Crystal record: Nb2BP (P63/mmc)

The starting structure is that of V2CP (P6_3/mmc), with V replaced by Nb and C replaced by B.

How was it computed?
We optimised the atoms and lattice with plane-wave PBE in GPAW, keeping the symmetry. For comparison we relaxed it with the machine-learned potential PET-MAD-S 1.6.

Computing times, on virtual CPUs of a shared server
Method | k-points | One run
PBE (GPAW) | 13×13×3 | 84 s on 2 CPUs
PET-MAD-S 1.6 | n/a | under 1 s on 1 CPU
One run is the wall time to compute the 8-atom cell from scratch, at fixed geometry with those k-points, plus any analysis of its bands, orbitals and charges, which differs between methods.

The density of states is a broadened average over interpolated bands, and can be 20% or more from the value at the Fermi level itself. The formation energy's elemental references include orthorhombic P.

Where are the atoms?
data_Nb2BP
_symmetry_space_group_name_H-M 'P63/mmc'
_symmetry_Int_Tables_number 194
_cell_length_a 3.339
_cell_length_b 3.339
_cell_length_c 11.725
_cell_angle_alpha 90
_cell_angle_beta 90
_cell_angle_gamma 120
loop_
_atom_site_label
_atom_site_fract_x
_atom_site_fract_y
_atom_site_fract_z
B1 0 0 0
P1 0.6667 0.3333 0.25
Nb1 0.3333 0.6667 0.1054

What does the calculation predict?
Formation energy (eV/atom): PBE gives −0.882, PET-MAD-S 1.6 gives −0.969
Volume per atom (Å³): PBE gives 14.15, PET-MAD-S 1.6 gives 14.17
Bulk modulus (GPa): PBE gives 208, PET-MAD-S 1.6 gives 192
Density of states at E_F (states/eV per atom): PBE gives 0.29
Shear modulus (GPa): PBE gives 140, PET-MAD-S 1.6 gives 132
Debye temperature from elasticity (K): PBE gives 623, PET-MAD-S 1.6 gives 606
Highest phonon at Γ (cm⁻¹): PBE gives 611, PET-MAD-S 1.6 gives 599

It has no band gap in PBE, and the states at the Fermi level are mainly Nb d.

What is known of its stability?
At 0 K, PBE finds no imaginary vibration at the zone centre.